Relaxed structures: IrTe2

In IrTe2, one Te atom in 18 was replaced by Sb, I or Bi. All runs used one cell of 27 atoms, in which the atoms and the lattice relaxed.

Sb substituting for Te in IrTe2 (P-3m1), 1 in 18, relaxed in PBE+D3(BJ) (VASP):
{"group": "R3m", "cell": {"a": 11.795, "c": 15.924}, "sites": [["Ir", "9b", 0.1098, 0.5549, 0.5554], ["Ir", "9b", 0.1108, 0.2216, 0.222], ["Ir", "9b", 0.111, 0.2221, 0.556], ["Sb", "3a", 0, 0, 0.9752], ["Te", "3a", 0, 0, 0.3093], ["Te", "3a", 0, 0, 0.643], ["Te", "9b", 0.2175, 0.1087, 0.1337], ["Te", "9b", 0.2219, 0.1109, 0.8035], ["Te", "9b", 0.2219, 0.111, 0.4694], ["Te", "18c", 0.0006, 0.3336, 0.9754]]}

I substituting for Te in IrTe2 (P-3m1), 1 in 18, relaxed in PBE+D3(BJ) (VASP):
{"group": "R3m", "cell": {"a": 11.864, "c": 15.852}, "sites": [["I", "3a", 0, 0, 0.9776], ["Ir", "9b", 0.1101, 0.5551, 0.5551], ["Ir", "9b", 0.1106, 0.5553, 0.2217], ["Ir", "9b", 0.1107, 0.5554, 0.8888], ["Te", "3a", 0, 0, 0.3083], ["Te", "3a", 0, 0, 0.6404], ["Te", "9b", 0.2204, 0.4409, 0.8048], ["Te", "9b", 0.222, 0.444, 0.4683], ["Te", "9b", 0.222, 0.111, 0.4691], ["Te", "18c", 0.001, 0.334, 0.3084]]}

Bi substituting for Te in IrTe2 (P-3m1), 1 in 18, relaxed in PBE+D3(BJ) (VASP):
{"group": "R3m", "cell": {"a": 11.73, "c": 16.193}, "sites": [["Bi", "3a", 0, 0, 0.0046], ["Ir", "9b", 0.0984, 0.1968, 0.8887], ["Ir", "9b", 0.1093, 0.5547, 0.2168], ["Ir", "9b", 0.1096, 0.5548, 0.8921], ["Te", "3a", 0, 0, 0.3106], ["Te", "3a", 0, 0, 0.6358], ["Te", "9b", 0.2171, 0.4342, 0.8122], ["Te", "9b", 0.221, 0.442, 0.4617], ["Te", "9b", 0.2215, 0.4429, 0.1337], ["Te", "18c", 0.0072, 0.3386, 0.6389]]}
